Relaxed structures: TaSn2SSe5

In TaSn2SSe5, every Ta atom was replaced by V or Nb. Each began in the structure of TaSn2SSe5, and the atoms and the lattice relaxed within its symmetry.

TaSn2SSe5 (P3m1), relaxed in rev-vdW-DF2 (VASP):
{"group": "P3m1", "cell": {"a": 3.706, "c": 18.332}, "sites": [["S", "1b", "1/3", "2/3", 0.4245], ["Se", "1b", "1/3", "2/3", 0.0872], ["Se", "1b", "1/3", "2/3", 0.7478], ["Se", "1c", "2/3", "1/3", 0.2533], ["Se", "1c", "2/3", "1/3", 0.5774], ["Se", "1c", "2/3", "1/3", 0.9069], ["Sn", "1a", 0, 0, 0.343], ["Sn", "1a", 0, 0, 0.9972], ["Ta", "1a", 0, 0, 0.6625]]}

VSn2SSe5 (P3m1), spin-polarized, unstable to distortion according to a learned potential, relaxed in rev-vdW-DF2 (VASP):
{"group": "P3m1", "cell": {"a": 3.717, "c": 17.767}, "sites": [["S", "1b", "1/3", "2/3", 0.4312], ["Se", "1b", "1/3", "2/3", 0.0851], ["Se", "1b", "1/3", "2/3", 0.742], ["Se", "1c", "2/3", "1/3", 0.2551], ["Se", "1c", "2/3", "1/3", 0.5844], ["Se", "1c", "2/3", "1/3", 0.8994], ["Sn", "1a", 0, 0, 0.3476], ["Sn", "1a", 0, 0, 0.9922], ["V", "1a", 0, 0, 0.6629]]}

VSn2SSe5 (P3m1), held on the lattice of TaSn2SSe5, spin-polarized, relaxed in rev-vdW-DF2 (VASP):
{"group": "P3m1", "cell": {"a": 3.706, "c": 18.333}, "sites": [["S", "1b", "1/3", "2/3", 0.4289], ["Se", "1b", "1/3", "2/3", 0.0825], ["Se", "1b", "1/3", "2/3", 0.7405], ["Se", "1c", "2/3", "1/3", 0.2576], ["Se", "1c", "2/3", "1/3", 0.586], ["Se", "1c", "2/3", "1/3", 0.9018], ["Sn", "1a", 0, 0, 0.3475], ["Sn", "1a", 0, 0, 0.9921], ["V", "1a", 0, 0, 0.663]]}
